Crystal record: Mo4CoSi (I422)

This crystal was modelled from Ta4CoSi (I422) by replacing Ta by Mo.

r2SCAN: meta-GGA DFT (our DFT code), gave the structure
PBEsol: plane-wave DFT (our DFT code), relaxed for itself

Computing times, on virtual CPUs of a shared AMD EPYC server
Method | k-points | One run
r2SCAN (our DFT code) | 10×10×10 | 74 s on 1 CPU
PBEsol (our DFT code) | 10×10×10 | 53 s on 1 CPU
LAK (VASP) | 10×10×10 | not given
HSE06 (our DFT code) | 8×8×8 | 87 s on 6 CPUs
One run is the wall time to compute the 6-atom cell from scratch, at fixed geometry with those k-points, plus any analysis of its bands, orbitals and charges, which differs between methods.

The properties listed below are for a state with no moment on Co. The plasma energy is the unscreened one, from the bands' slopes on the Fermi surface, which was sampled on a fine grid of its own, and not on the k-mesh. It is not the plasmon's energy, which is shifted by transitions between bands. Among metals that have been measured, Drude fits to optical data mostly come within 10% of such values for simple and noble metals. They are up to about 40% lower for transition metals and their compounds, and lower still for strongly correlated ones. The mean over directions is a root mean square. The resistivity is only the part that phonons cause in a perfect, ordered crystal, by the Boltzmann equation with harmonic phonons and no thermal expansion. In tests, half of 74 compounds measured 1.1 to 2 times r2SCAN's value, or 1.2 to 2.1 times PBEsol's, in part from their defects. A quarter measured more, carbides often several times as much, and a few about a third less than was computed. With a mean free path under about 3 nm a real metal's resistivity begins to saturate. That is left out, and may be why PBEsol puts titanium's and vanadium's about 25% high. Vanadium's is 60% high in r2SCAN, which makes its coupling too strong. The mean over directions is the inverse of the mean conductivity, and is near a polycrystal's value.

The crystal is tetragonal (I422). Its primitive cell in POSCAR format:
Mo4CoSi
1.0
-2.9687 2.9687 2.4045
2.9687 -2.9687 2.4045
2.9687 2.9687 -2.4045
Si Co Mo
1 1 4
Direct
0.5 0.5 0
0 0 0
0.9058 0.4058 0.8117
0.4058 0.5942 0.5
0.5942 0.0942 0.1883
0.0942 0.9058 0.5

Formation energy (eV/atom): r2SCAN gives −0.130, PBEsol gives −0.209
Volume per atom (Å³): r2SCAN gives 14.13, PBEsol gives 13.92
Resistivity from phonons at 300 K (mean over directions), in μΩ cm: r2SCAN gives 93.6, PBEsol gives 82.3
Drude plasma energy (mean over directions), in eV: r2SCAN gives 3.03, PBEsol gives 3.00

It has no band gap in r2SCAN, and the states at the Fermi level are mainly Mo d and Co d. It has none in HSE06 either. GAM in the program VASP disagrees on the formation energy, giving −0.333 eV/atom.

At 0 K, r2SCAN finds no imaginary vibration in a supercell of 48 atoms.